Orthorhombic ZrTa7Si8 from first principles

This crystal was modelled from ZrTi7Si8 (Pmm2; itself made from TiSi by substitution) by replacing Ti by Ta.

PBEsol: plane-wave DFT (GPAW), gave the structure
MACE-MPA-0: machine-learned potential, relaxed for itself

Computing times, on virtual CPUs of a shared server
Method | k-points | One run
PBEsol (GPAW) | 4×4×7 | 6.4 min on 8 CPUs
rSCAN (Quantum ESPRESSO) | 4×4×7 | not given
MACE-MPA-0 | n/a | under 1 s on 1 CPU
One run is the wall time to compute the 16-atom cell from scratch, at fixed geometry with those k-points, plus any analysis of its bands, orbitals and charges, which differs between methods.

A machine-learned potential finds that this structure, once disturbed, distorts and gains at least 61 meV per atom. The density of states is a broadened average over interpolated bands, and can be 20% or more from the value at the Fermi level itself.

The crystal is orthorhombic, Pmmm (No. 47), with a = 4.645 Å, b = 7.185 Å, c = 7.514 Å. Its sites are Si 2s (1/2, 0, 0.250), 4u (0, 0.253, 0.253), 2t (1/2, 1/2, 0.252); Ta 1c (0, 0, 1/2), 2p (1/2, 0.251, 1/2), 2o (1/2, 0.256, 0), 1g (0, 1/2, 1/2), 1e (0, 1/2, 0); Zr 1a (0, 0, 0).

At 0 K, MACE-MPA-0 finds it unstable, with imaginary vibration at the zone centre (down to 77i cm⁻¹).

Property | Method and value
Formation energy (eV/atom) | PBEsol gives −0.337, MACE-MPA-0 gives −0.266
Volume per atom (Å³) | PBEsol gives 15.67, MACE-MPA-0 gives 15.78
Density of states within 0.4 eV of E_F (states/eV per atom) | PBEsol gives 0.43

It has no band gap in PBEsol, and the states at the Fermi level are mainly Ta d.